Relaxed structures: MgAl3

In MgAl3, one Al atom in 24 (next to 8 Al and 4 Mg) was replaced by Si, Zn or Pb. All runs used one cell of 32 atoms, in which the atoms and the lattice relaxed.

Si substituting for Al (next to 8 Al and 4 Mg) in MgAl3 (Cmmm), 1 in 24, relaxed in PBEsol (VASP):
{"group": "C2/m", "cell": {"a": 11.682, "b": 11.679, "c": 10.024, "beta": 125.53}, "sites": [["Al", "2a", 0, 0, 0], ["Al", "2b", 0, 0.5, 0], ["Al", "2d", 0, 0.5, 0.5], ["Al", "4e", 0.25, 0.25, 0], ["Al", "4f", 0.25, 0.25, 0.5], ["Al", "4g", 0, 0.2488, 0], ["Al", "4h", 0, 0.2506, 0.5], ["Al", "4i", 0.2486, 0.5, 0.4986], ["Al", "4i", 0.2499, 0, 0.9994], ["Al", "8j", 0.2488, 0.1244, 0.7475], ["Al", "8j", 0.2497, 0.1249, 0.2505], ["Mg", "8j", 0.0002, 0.1241, 0.2534], ["Mg", "8j", 0.0005, 0.3746, 0.7504], ["Si", "2c", 0, 0, 0.5]]}

Zn substituting for Al (next to 8 Al and 4 Mg) in MgAl3 (Cmmm), 1 in 24, relaxed in PBEsol (VASP):
{"group": "C2/m", "cell": {"a": 11.607, "b": 11.778, "c": 10.014, "beta": 125.34}, "sites": [["Al", "2a", 0, 0, 0], ["Al", "2b", 0, 0.5, 0], ["Al", "2d", 0, 0.5, 0.5], ["Al", "4e", 0.25, 0.25, 0], ["Al", "4f", 0.25, 0.25, 0.5], ["Al", "4g", 0, 0.249, 0], ["Al", "4h", 0, 0.2504, 0.5], ["Al", "4i", 0.2499, 0.5, 0.4992], ["Al", "4i", 0.2499, 0.5, 0.0006], ["Al", "8j", 0.2491, 0.1247, 0.2498], ["Al", "8j", 0.2493, 0.1247, 0.7485], ["Mg", "8j", 0, 0.1241, 0.7473], ["Mg", "8j", 0.0001, 0.3747, 0.7502], ["Zn", "2c", 0, 0, 0.5]]}

Pb substituting for Al (next to 8 Al and 4 Mg) in MgAl3 (Cmmm), 1 in 24, relaxed in PBEsol (VASP):
{"group": "C2/m", "cell": {"a": 11.818, "b": 11.819, "c": 10.118, "beta": 125.59}, "sites": [["Al", "2a", 0, 0, 0], ["Al", "2b", 0, 0.5, 0], ["Al", "2d", 0, 0.5, 0.5], ["Al", "4e", 0.25, 0.25, 0], ["Al", "4f", 0.25, 0.25, 0.5], ["Al", "4g", 0, 0.248, 0], ["Al", "4h", 0, 0.2598, 0.5], ["Al", "4i", 0.2407, 0.5, 0.5012], ["Al", "4i", 0.2492, 0, 0.9971], ["Al", "8j", 0.2403, 0.3688, 0.2409], ["Al", "8j", 0.2489, 0.1235, 0.2469], ["Mg", "8j", 0.0003, 0.1276, 0.2468], ["Mg", "8j", 0.0024, 0.3755, 0.7531], ["Pb", "2c", 0, 0, 0.5]]}
